Relaxed structures: MnPt2Pd8

In MnPt2Pd8, the spins of the Mn atoms were started parallel, alternating in sign from one plane of Mn to the next, or absent. Indices refer to the conventional cell of the ordered crystal (C2/m). The atoms, the lattice and the sizes of the moments relaxed in each state.

MnPt2Pd8 (C2/m), spins ferromagnetic, relaxed in r2SCAN (doubtful):
{"group": "C2/m", "cell": {"a": 14.125, "b": 3.91, "c": 6.16, "beta": 104.79}, "sites": [["Mn", "2a", 0, 0, 0], ["Pd", "4i", 0.045, 0.5, 0.7294], ["Pd", "4i", 0.09, 0, 0.4481], ["Pd", "4i", 0.1344, 0.5, 0.1786], ["Pd", "4i", 0.1813, 0, 0.9097], ["Pt", "4i", 0.2252, 0.5, 0.6329]]}

MnPt2Pd8 (C2/m), spins alternating (001) planes, relaxed in PBEsol:
{"group": "C2/m", "cell": {"a": 13.953, "b": 3.881, "c": 6.112, "beta": 105.22}, "sites": [["Mn", "2a", 0, 0, 0], ["Pd", "4i", 0.0446, 0.5, 0.7298], ["Pd", "4i", 0.0898, 0, 0.4478], ["Pd", "4i", 0.1343, 0.5, 0.1773], ["Pd", "4i", 0.1807, 0, 0.9089], ["Pt", "4i", 0.2254, 0.5, 0.6335]]}

MnPt2Pd8 (C2/m), spins alternating (001) planes, relaxed in r2SCAN:
{"group": "C2/m", "cell": {"a": 14.091, "b": 3.921, "c": 6.158, "beta": 105.06}, "sites": [["Mn", "2a", 0, 0, 0], ["Pd", "4i", 0.0447, 0.5, 0.7293], ["Pd", "4i", 0.09, 0, 0.4483], ["Pd", "4i", 0.1345, 0.5, 0.1776], ["Pd", "4i", 0.1813, 0, 0.9088], ["Pt", "4i", 0.2252, 0.5, 0.6326]]}

MnPt2Pd8 (C2/m), spins alternating (010) planes, relaxed in PBEsol:
{"group": "C2/m", "cell": {"a": 13.946, "b": 3.88, "c": 6.115, "beta": 105.19}, "sites": [["Mn", "2a", 0, 0, 0], ["Pd", "4i", 0.0446, 0.5, 0.7299], ["Pd", "4i", 0.0898, 0, 0.4479], ["Pd", "4i", 0.1343, 0.5, 0.1772], ["Pd", "4i", 0.1808, 0, 0.9091], ["Pt", "4i", 0.2255, 0.5, 0.6334]]}

MnPt2Pd8 (C2/m), spins alternating (010) planes, relaxed in r2SCAN:
{"group": "C2/m", "cell": {"a": 14.088, "b": 3.92, "c": 6.16, "beta": 105.0}, "sites": [["Mn", "2a", 0, 0, 0], ["Pd", "4i", 0.0445, 0.5, 0.7293], ["Pd", "4i", 0.09, 0, 0.4485], ["Pd", "4i", 0.1346, 0.5, 0.1775], ["Pd", "4i", 0.1812, 0, 0.9088], ["Pt", "4i", 0.2252, 0.5, 0.6326]]}

MnPt2Pd8 (started in C2/m), spins alternating (110) planes, relaxed in PBEsol:
{"group": "P-1", "cell": {"a": 3.883, "b": 6.109, "c": 7.243, "alpha": 104.63, "beta": 105.54, "gamma": 90.01}, "sites": [["Mn", "1a", 0, 0, 0], ["Pd", "2i", 0.0897, 0.4477, 0.1794], ["Pd", "2i", 0.1808, 0.9089, 0.3614], ["Pd", "2i", 0.3658, 0.8228, 0.7314], ["Pd", "2i", 0.4553, 0.2699, 0.911], ["Pt", "2i", 0.2743, 0.3666, 0.5489]]}

MnPt2Pd8 (started in C2/m), spins alternating (110) planes, relaxed in r2SCAN:
{"group": "P-1", "cell": {"a": 3.918, "b": 6.156, "c": 7.317, "alpha": 104.46, "beta": 105.52, "gamma": 90.0}, "sites": [["Mn", "1a", 0, 0, 0], ["Pd", "2i", 0.0899, 0.4485, 0.1799], ["Pd", "2i", 0.1814, 0.9087, 0.3626], ["Pd", "2i", 0.3655, 0.8226, 0.7307], ["Pd", "2i", 0.4553, 0.2707, 0.9109], ["Pt", "2i", 0.2747, 0.3675, 0.5494]]}

MnPt2Pd8 (C2/m), no spin, relaxed in PBEsol:
{"group": "C2/m", "cell": {"a": 13.91, "b": 3.838, "c": 6.081, "beta": 104.91}, "sites": [["Mn", "2a", 0, 0, 0], ["Pd", "4i", 0.0434, 0.5, 0.7351], ["Pd", "4i", 0.0885, 0, 0.4443], ["Pd", "4i", 0.1334, 0.5, 0.1746], ["Pd", "4i", 0.1782, 0, 0.9069], ["Pt", "4i", 0.2262, 0.5, 0.6347]]}

MnPt2Pd8 (C2/m), no spin, relaxed in r2SCAN:
{"group": "C2/m", "cell": {"a": 14.021, "b": 3.862, "c": 6.125, "beta": 104.83}, "sites": [["Mn", "2a", 0, 0, 0], ["Pd", "4i", 0.0434, 0.5, 0.7353], ["Pd", "4i", 0.0883, 0, 0.443], ["Pd", "4i", 0.133, 0.5, 0.1737], ["Pd", "4i", 0.1781, 0, 0.9066], ["Pt", "4i", 0.226, 0.5, 0.634]]}
